Relaxed structures: BaLa3Ag4

In BaLa3Ag4, one Ag atom in 16 was replaced by Mg or In. All runs used one cell of 32 atoms, in which the atoms and the lattice relaxed.

BaLa3Ag4 (P4/mmm), relaxed in r2SCAN:
{"group": "P4/mmm", "cell": {"a": 5.499, "c": 7.69}, "sites": [["Ag", "4i", 0, 0.5, 0.2724], ["Ba", "1a", 0, 0, 0], ["La", "1b", 0, 0, 0.5], ["La", "1c", 0.5, 0.5, 0], ["La", "1d", 0.5, 0.5, 0.5]]}

BaLa3Ag4 (P4/mmm), relaxed in PBEsol:
{"group": "P4/mmm", "cell": {"a": 5.411, "c": 7.55}, "sites": [["Ag", "4i", 0, 0.5, 0.2713], ["Ba", "1a", 0, 0, 0], ["La", "1b", 0, 0, 0.5], ["La", "1c", 0.5, 0.5, 0], ["La", "1d", 0.5, 0.5, 0.5]]}

BaLa3Ag4 (P4/mmm), relaxed in HSE06:
{"group": "P4/mmm", "cell": {"a": 5.537, "c": 7.759}, "sites": [["Ag", "4i", 0, 0.5, 0.272], ["Ba", "1a", 0, 0, 0], ["La", "1b", 0, 0, 0.5], ["La", "1c", 0.5, 0.5, 0], ["La", "1d", 0.5, 0.5, 0.5]]}

Mg substituting for Ag in BaLa3Ag4 (P4/mmm), 1 in 16, relaxed in r2SCAN:
32
Lattice="5.5015 5.5171 7.7233 -5.5015 5.5171 -7.7233 -5.5015 -5.5171 7.7233" pbc="T T T"
La -5.502 5.441 -3.804
Ag -5.502 2.759 -2.081
Ag -2.743 5.502 -2.101
La -8.177 2.759 -0.052
La -2.826 2.759 -0.052
Mg 0 2.759 2.02
Ag -8.331 0.1 2.11
Ag -2.672 0.1 2.11
Ag -5.502 2.759 2.122
Ag -2.672 5.417 2.11
Ag 0 8.276 2.102
La -5.502 -0.033 3.851
La -8.207 2.759 3.917
La -2.796 2.759 3.917
La 0 5.594 3.919
Ag 0 2.759 5.518
Ag -2.758 -0.015 5.622
Ag -5.502 2.759 5.6
Ag -2.758 5.532 5.622
Ag 2.758 5.532 5.622
Ag -5.502 -2.759 5.762
Ba 0 0.029 7.746
Ba -5.502 0.09 7.68
La -2.727 2.759 7.736
La 2.727 2.759 7.736
Ba -5.502 5.427 7.68
Ba 0 5.488 7.746
Ag -2.829 -0.1 9.833
Ag 0 2.759 9.792
La 0 0.033 11.574
La -2.725 2.759 11.553
La 2.725 2.759 11.553

Mg substituting for Ag in BaLa3Ag4 (P4/mmm), 1 in 16, relaxed in PBEsol:
32
Lattice="5.4161 5.4272 7.5776 -5.4161 5.4272 -7.5776 -5.4161 -5.4272 7.5776" pbc="T T T"
La -5.416 5.362 -3.732
La -2.669 8.141 -3.731
Ag -5.416 2.714 -2.055
Ag -2.702 5.412 -2.053
La -8.03 2.714 -0.059
La -2.803 2.714 -0.059
Mg 0 2.714 1.942
Ag -8.202 0.101 2.059
Ag -2.631 0.101 2.059
Ag -5.416 2.714 2.09
Ag -2.631 5.326 2.059
Ag 0 8.141 2.075
La -5.416 -0.042 3.779
La -2.747 2.714 3.847
La 0 5.493 3.845
Ag 0 2.714 5.446
Ag -2.714 -0.016 5.525
Ag -5.416 2.714 5.484
Ag -2.714 5.443 5.524
Ag 2.714 5.443 5.524
Ag -5.416 -2.714 5.696
Ba -5.416 0.104 7.531
Ba -5.416 5.323 7.531
Ba 0 0.021 7.602
La -2.687 2.714 7.6
La 2.687 2.714 7.6
Ba 0 5.406 7.602
Ag -2.786 -0.101 9.637
Ag 0 2.714 9.584
La -2.673 2.714 11.333
La 2.673 2.714 11.333
La 0 0.042 11.357

Mg substituting for Ag in BaLa3Ag4 (P4/mmm), 1 in 16, relaxed in HSE06:
32
Lattice="5.5385 5.5538 7.7894 -5.5385 5.5538 -7.7894 -5.5385 -5.5538 7.7894" pbc="T T T"
La -5.538 5.484 -3.847
Ag -5.538 2.777 -2.093
Ag -2.764 5.545 -2.117
La -8.247 2.777 -0.044
La -2.83 2.777 -0.044
Mg 0 2.777 2.04
Ag -8.375 0.077 2.127
Ag -2.702 0.077 2.127
Ag -5.538 2.777 2.127
Ag -2.702 5.477 2.127
Ag 0 8.331 2.109
La -5.538 -0.023 3.889
La -8.269 2.777 3.938
La -2.808 2.777 3.938
La 0 5.624 3.942
Ag 0 2.777 5.585
Ag -2.774 -0.008 5.672
Ag -5.538 2.777 5.664
Ag -2.774 5.562 5.672
Ag 2.774 5.562 5.672
Ag -5.538 -2.777 5.779
Ba 0 0.027 7.81
Ba -5.538 0.074 7.751
La -2.748 2.777 7.799
La 2.748 2.777 7.799
Ba -5.538 5.48 7.751
Ba 0 5.527 7.81
Ag -2.836 -0.077 9.916
Ag 0 2.777 9.888
La 0 0.023 11.678
La -2.751 2.777 11.663
La 2.751 2.777 11.663

In substituting for Ag in BaLa3Ag4 (P4/mmm), 1 in 16, relaxed in r2SCAN:
32
Lattice="5.496 5.5196 7.7297 -5.496 5.5196 -7.7297 -5.496 -5.5196 7.7297" pbc="T T T"
La -5.496 5.46 -3.823
Ag -5.496 2.76 -2.058
Ag -2.743 5.507 -2.109
La -8.236 2.76 -0.02
La -2.756 2.76 -0.02
In 0 2.76 2.035
Ag -8.273 0.026 2.122
Ag -2.719 0.026 2.122
Ag -5.496 2.76 2.093
Ag -2.719 5.494 2.122
Ag 0 8.279 2.085
La -5.496 -0.009 3.857
La -8.21 2.76 3.897
La -2.782 2.76 3.897
La 0 5.58 3.907
Ag -2.753 -0.013 5.62
Ag -5.496 2.76 5.631
Ag 0 2.76 5.592
Ag -2.753 5.532 5.62
Ag 2.753 5.532 5.62
Ag -5.496 -2.76 5.652
Ba 0 0.018 7.743
Ba -5.496 0.063 7.694
La -2.726 2.76 7.728
La 2.726 2.76 7.728
Ba -5.496 5.457 7.694
Ba 0 5.502 7.743
Ag 0 2.76 9.824
Ag -2.777 -0.026 9.852
La 0 0.009 11.587
La -2.742 2.76 11.578
La 2.742 2.76 11.578

In substituting for Ag in BaLa3Ag4 (P4/mmm), 1 in 16, relaxed in PBEsol:
32
Lattice="5.4086 5.4283 7.5924 -5.4086 5.4283 -7.5924 -5.4086 -5.4283 7.5924" pbc="T T T"
La -5.409 5.362 -3.753
Ag -2.699 5.414 -2.062
Ag -5.409 2.714 -2.007
La -8.09 2.714 -0.024
La -2.727 2.714 -0.024
Ag -5.409 2.714 2.045
In 0 2.714 1.994
Ag 0 8.142 2.033
Ag -8.153 0.042 2.073
Ag -2.664 0.042 2.073
Ag -2.664 5.386 2.073
La -5.409 -0.011 3.787
La -8.073 2.714 3.836
La -2.744 2.714 3.836
La 0 5.494 3.84
Ag -2.709 -0.014 5.53
Ag -5.409 2.714 5.542
Ag 0 2.714 5.481
Ag -2.709 5.442 5.53
Ag 2.709 5.442 5.53
Ag -5.409 -2.714 5.578
Ba 0 0.026 7.607
Ba -5.409 0.061 7.553
La -2.682 2.714 7.599
La 2.682 2.714 7.599
Ba -5.409 5.367 7.553
Ba 0 5.403 7.607
Ag 0 2.714 9.642
Ag -2.745 -0.042 9.666
La 0 0.011 11.379
La -2.697 2.714 11.368
La 2.697 2.714 11.368

In substituting for Ag in BaLa3Ag4 (P4/mmm), 1 in 16, relaxed in HSE06:
32
Lattice="5.5307 5.5546 7.7951 -5.5307 5.5546 -7.7951 -5.5307 -5.5546 7.7951" pbc="T T T"
La -5.531 5.499 -3.862
Ag -5.531 2.777 -2.075
Ag -2.761 5.548 -2.125
La -2.756 2.777 -0.014
Ag -8.326 0.02 2.136
Ag -2.735 0.02 2.136
Ag -5.531 2.777 2.108
In 0 2.777 2.058
Ag -2.735 5.534 2.136
Ag 0 8.332 2.097
La -5.531 -0.005 3.895
La -8.268 2.777 3.92
La -2.794 2.777 3.92
La 0 5.61 3.933
Ag 0 2.777 5.643
Ag -5.531 -2.777 5.701
Ag -2.77 -0.007 5.67
Ag -5.531 2.777 5.686
Ag -2.77 5.562 5.67
Ag 2.77 5.562 5.67
La -2.775 -2.777 7.781
Ba 0 0.013 7.808
Ba -5.531 0.056 7.765
La -2.743 2.777 7.786
La 2.743 2.777 7.786
Ba -5.531 5.499 7.765
Ba 0 5.542 7.808
Ag -2.795 -0.02 9.931
Ag 0 2.777 9.904
La 0 0.005 11.691
La -2.762 2.777 11.682
La 2.762 2.777 11.682
